Relaxed structures: NiO

In NiO, one Ni atom in 14 was replaced by Ca, Sc or Hf. All runs used one cell of 28 atoms, in which the atoms and the lattice relaxed.

Ca substituting for Ni in NiO (R-3m), 1 in 14, spin-polarized, relaxed in PBEsol (our DFT code):
{"group": "R-3", "cell": {"a": 7.793, "c": 14.375}, "sites": [["Ca", "3a", 0, 0, 0], ["Ni", "3b", 0, 0, 0.5], ["Ni", "18f", 0.0444, 0.2351, 0.6675], ["Ni", "18f", 0.0535, 0.2393, 0.1659], ["O", "6c", 0, 0, 0.2498], ["O", "18f", 0.0431, 0.2339, 0.415], ["O", "18f", 0.0487, 0.256, 0.9109]]}

Ca substituting for Ni in NiO (R-3m), 1 in 14, spin-polarized, relaxed in r2SCAN (VASP):
{"group": "R-3", "cell": {"a": 7.874, "c": 14.549}, "sites": [["Ca", "3a", 0, 0, 0], ["Ni", "3b", 0, 0, 0.5], ["Ni", "18f", 0.0443, 0.2345, 0.6673], ["Ni", "18f", 0.0524, 0.2397, 0.1665], ["O", "6c", 0, 0, 0.2495], ["O", "18f", 0.0441, 0.2349, 0.4156], ["O", "18f", 0.0501, 0.2546, 0.912]]}

Sc substituting for Ni in NiO (R-3m), 1 in 14, spin-polarized, relaxed in PBEsol (our DFT code):
{"group": "R-3", "cell": {"a": 7.776, "c": 14.316}, "sites": [["Ni", "3b", 0, 0, 0.5], ["Ni", "18f", 0.0448, 0.2349, 0.6671], ["Ni", "18f", 0.0504, 0.2397, 0.1674], ["O", "6c", 0, 0, 0.2501], ["O", "18f", 0.0443, 0.236, 0.4158], ["O", "18f", 0.046, 0.2414, 0.9147], ["Sc", "3a", 0, 0, 0]]}

Sc substituting for Ni in NiO (R-3m), 1 in 14, spin-polarized, relaxed in r2SCAN (VASP):
{"group": "R-3", "cell": {"a": 7.855, "c": 14.52}, "sites": [["Ni", "3b", 0, 0, 0.5], ["Ni", "18f", 0.0443, 0.2336, 0.6669], ["Ni", "18f", 0.0495, 0.2407, 0.168], ["O", "6c", 0, 0, 0.2492], ["O", "18f", 0.0452, 0.237, 0.4163], ["O", "18f", 0.047, 0.2393, 0.9157], ["Sc", "3a", 0, 0, 0]]}

Hf substituting for Ni in NiO (R-3m), 1 in 14, spin-polarized, relaxed in PBEsol (our DFT code):
{"group": "R-3", "cell": {"a": 7.819, "c": 14.375}, "sites": [["Hf", "3a", 0, 0, 0], ["Ni", "3b", 0, 0, 0.5], ["Ni", "18f", 0.0416, 0.2314, 0.6674], ["Ni", "18f", 0.0527, 0.2421, 0.1684], ["O", "6c", 0, 0, 0.2488], ["O", "18f", 0.0411, 0.2347, 0.4157], ["O", "18f", 0.0459, 0.24, 0.9157]]}

Hf substituting for Ni in NiO (R-3m), 1 in 14, spin-polarized, relaxed in r2SCAN (VASP):
{"group": "R-3", "cell": {"a": 7.895, "c": 14.591}, "sites": [["Hf", "3a", 0, 0, 0], ["Ni", "3b", 0, 0, 0.5], ["Ni", "18f", 0.0413, 0.23, 0.6672], ["Ni", "18f", 0.0502, 0.2432, 0.1689], ["O", "6c", 0, 0, 0.2477], ["O", "18f", 0.043, 0.2358, 0.4161], ["O", "18f", 0.0474, 0.2364, 0.9182]]}
